Crystal record: TbMn6Sn4Ge2 (P6/mmm)

The starting structure is Materials Project mp-1208494.

VASP relaxed the atoms and the lattice in PBE, with PBE PAW potentials (Mn_pv, Ge_d, Sn_d, Tb_3), a 520 eV cutoff, Gaussian smearing of 0.1 eV and 6×6×3 k-points along the computed cell's own vectors. The spins are collinear and spin–orbit coupling is left out, so no moment has an orbital part. An atom's moment is the part within a sphere round it, so the atoms' moments needn't add up to the cell's. In a test, such moments on V to Ni lay typically 0.2 to 0.4 μB from measured ordered moments. In a test, a search of spin orders like the one below ended with antiparallel spins for three in four known antiferromagnets, and with parallel ones for seven in eight ferromagnets.

Computing times, on virtual CPUs of a shared server
Method | k-points | Work | Runs | Total CPU time
PBE (VASP) | 6×6×3 | 1 cell of 13 atoms, relaxed | 5 | 4.5 h
A total includes any relaxation, mostly from another method's geometry, and further runs for band edges, spin states, other properties or references, whose cells and meshes can differ.

The 4f electrons of Tb are frozen in the core, as in Tb³⁺, so no computed moment includes theirs. By Hund's rules the free ion has 9 μB, from spin and orbit together, and a crystal's field can lower that. The PBE formation energy is against the pure elements, each relaxed by the same method, and has no fitted corrections. In a test on known compounds, such values lay typically 0.05 eV per atom from measured enthalpies, and over 0.18 in one case of ten. It doesn't show whether the crystal is stable against other compounds.

Property | Method and value
Net spin moment of the 13-atom cell, without the 4f electrons of Tb | PBE gives 12.69 μB
Formation energy | PBE gives −0.207 eV/atom
Volume | PBE gives 16.61 Å³ per atom

In PBE the state given has parallel spins, and no gap or one of under 0.1 eV. Its spins started with sizes of 4 μB on Mn. The crystal was first relaxed from a start with parallel spins, and two other patterns of signs were then tried at that geometry. The first state is the one given. The nearest other had antiparallel spins that cancel, and lay 21 meV per atom of Mn above it. An order that wasn't tried may lie lower. The relaxation kept the symmetry of the atoms and their starting spins. Any distortions of under 0.02 Å were then averaged out.

The crystal is hexagonal, P6/mmm (No. 191), with a = 5.347 Å, c = 8.722 Å. These and the sites are of the conventional cell, and the computed one has 13 atoms.

Element | Site | Position | Spin moment in PBE, without the 4f electrons of Tb (μB)
Mn | 6i | 0, 1/2, 0.2330 | 2.28
Ge | 2c | 1/3, 2/3, 0 | −0.12
Sn | 2d | 1/3, 2/3, 1/2 | −0.12
Sn | 2e | 0, 0, 0.3345 | −0.12
Tb | 1a | 0, 0, 0 | −0.31